Relaxed structures: Ag2CO3

In Ag2CO3, one Ag atom in 12 was replaced by Si, Zr or Ir. All runs used one cell of 36 atoms, in which the atoms and the lattice relaxed.

Zr substituting for Ag in Ag2CO3 (P21/m), 1 in 12, relaxed in r2SCAN+rVV10:
36
Lattice="-3.3488 -0.1411 5.1066 5.7875 -0.1617 4.7641 -0.0369 10.0054 -0.2817" pbc="T T T"
Ag 0.765 9.5 0.706
Zr 0.648 5.769 0.974
C 0.281 2.59 1.297
O 0.489 3.857 1.674
O 0.568 1.668 2.1
O 2.146 6.584 2.128
O -0.587 6.655 2.309
O 2.06 8.756 2.525
O -0.921 8.824 2.58
C 2.382 7.596 2.961
C -0.538 7.73 3.099
Ag 1.767 4.036 3.852
Ag 2.07 0.603 3.982
Ag -1.017 0.724 4.009
Ag -1.116 4.155 4.03
O 2.901 7.363 4.074
O -0.113 7.582 4.27
O -3.106 7.156 4.696
O 5.578 2.259 4.899
O 2.496 2.194 5.327
O -0.529 2.197 5.462
Ag 3.34 8.964 5.523
Ag 0.372 9.219 5.608
Ag 3.374 5.176 5.742
Ag 0.477 5.409 5.791
C 3.051 2.065 6.473
C -0.046 2.133 6.645
O 3.346 0.897 6.942
O 0.331 0.995 7.146
O 3.309 3.124 7.159
O 0.033 3.2 7.346
O 1.995 6.026 7.57
O 1.925 8.241 7.75
C 2.18 7.1 8.231
Ag 1.6 4.028 8.798
Ag 1.72 0.271 8.926

Ir substituting for Ag in Ag2CO3 (P21/m), 1 in 12, relaxed in r2SCAN:
36
Lattice="-3.6428 0.1731 5.1959 5.8936 -0.1866 4.5462 -0.3307 9.7111 0.04" pbc="T T T"
O -0.216 2.486 0.205
Ir 0.468 5.426 0.946
Ag 0.351 9.137 1.026
C 0.364 2.515 1.368
O 0.68 3.643 1.906
O 0.613 1.435 1.987
O 1.474 5.98 2.693
O 1.791 8.209 2.67
O -1.34 8.657 3.026
O -1.54 6.451 3.127
C 1.898 7.085 3.26
C -1.123 7.533 3.629
Ag 2.138 0.443 3.748
Ag -1.219 0.93 3.982
Ag 1.732 4.103 4.01
Ag -1.532 4.392 4.151
O 2.43 6.972 4.419
O -0.455 7.523 4.743
O 2.523 2.249 4.926
O -3.58 7.386 5.129
O -0.545 2.592 5.216
Ag 3.561 5.348 5.679
Ag 3.071 8.664 5.754
Ag -0.061 9.271 5.92
Ag -0.061 5.704 6.007
C 3.019 2.194 6.129
C -0.072 2.561 6.413
O 3.252 1.044 6.66
O 3.253 3.273 6.764
O 0.158 1.43 6.995
O 0.172 3.655 7.028
O 1.42 8.303 7.944
O 1.334 6.104 7.965
C 1.686 7.209 8.53
Ag 1.569 0.648 8.753
Ag 1.454 4.188 8.828

Ir substituting for Ag in Ag2CO3 (P21/m), 1 in 12, relaxed in PBEsol:
36
Lattice="-3.6852 0.1046 5.3152 5.7519 -0.1544 4.5046 -0.2333 9.5943 -0.0123" pbc="T T T"
Ir 0.523 5.371 0.912
Ag 0.469 9.035 0.936
C 0.37 2.485 1.349
O 0.716 3.612 1.877
O 0.612 1.397 1.965
O 1.492 5.935 2.661
O 1.759 8.178 2.662
O -1.496 6.255 3.15
O -1.335 8.475 3.053
C 1.897 7.045 3.239
C -1.103 7.351 3.654
Ag 2 0.469 3.803
Ag 1.639 4.107 4.026
Ag -1.317 0.827 4.073
Ag -1.584 4.259 4.227
O 2.442 6.937 4.397
O 5.517 2.307 4.694
O -0.436 7.347 4.778
O 2.381 2.255 4.94
O -3.531 7.233 5.204
O -0.648 2.48 5.282
Ag 3.51 5.313 5.615
Ag 3.095 8.622 5.683
Ag -0.042 9.088 5.907
Ag -0.105 5.55 6.034
C 2.928 2.209 6.129
C -0.136 2.45 6.467
O 3.176 1.062 6.664
O 3.192 3.301 6.736
O 0.104 1.317 7.048
O 0.133 3.55 7.072
O 1.232 5.988 7.989
O 1.316 8.191 7.976
C 1.585 7.095 8.559
Ag 1.326 0.59 8.885
Ag 1.32 4.116 8.889

Ir substituting for Ag in Ag2CO3 (P21/m), 1 in 12, relaxed in r2SCAN+rVV10:
36
Lattice="-3.4622 0.1769 5.0745 5.809 -0.1881 4.5855 -0.3261 9.7142 0.0377" pbc="T T T"
O -0.193 2.485 0.191
Ir 0.456 5.421 0.946
Ag 0.382 9.136 1.003
C 0.378 2.514 1.355
O 0.68 3.641 1.901
O 0.635 1.433 1.97
O 1.486 5.972 2.683
O 1.794 8.199 2.653
O -1.441 6.485 3.04
O -1.268 8.692 2.97
C 1.904 7.079 3.248
C -1.041 7.563 3.563
Ag 2.094 0.445 3.734
Ag -1.09 0.937 3.935
Ag 1.752 4.078 3.973
Ag -1.368 4.408 4.037
O 2.436 6.977 4.409
O -0.384 7.545 4.68
O 2.573 2.242 4.903
O -3.437 7.38 5.02
O -0.424 2.606 5.141
Ag 3.447 5.351 5.713
Ag 3.085 8.681 5.712
Ag 0.078 5.714 5.909
Ag 0.044 9.264 5.886
C 3.048 2.183 6.11
C 0.03 2.575 6.346
O 3.286 1.032 6.639
O 3.263 3.26 6.758
O 0.258 1.448 6.932
O 0.254 3.671 6.963
O 1.417 6.096 7.882
O 1.492 8.297 7.87
C 1.758 7.202 8.454
Ag 1.646 0.643 8.689
Ag 1.533 4.187 8.757
